Relaxed structures: Au

One point defect at a time was put into pure Au: Au interstitial; H interstitial. The perfect cell has 27 atoms. Its lattice was held, and the atoms relaxed.

A neutral Au interstitial in Au (Fm-3m), 27-atom cell, relaxed in PBEsol (Quantum ESPRESSO):
{"group": "Fm-3m", "cell": {"a": 12.229}, "sites": [["Au", "4a", 0, 0, 0], ["Au", "4b", 0, 0, 0.5], ["Au", "24e", 0, 0, 0.3002], ["Au", "32f", 0.1664, 0.1664, 0.3336], ["Au", "48h", 0, 0.1685, 0.1685]]}
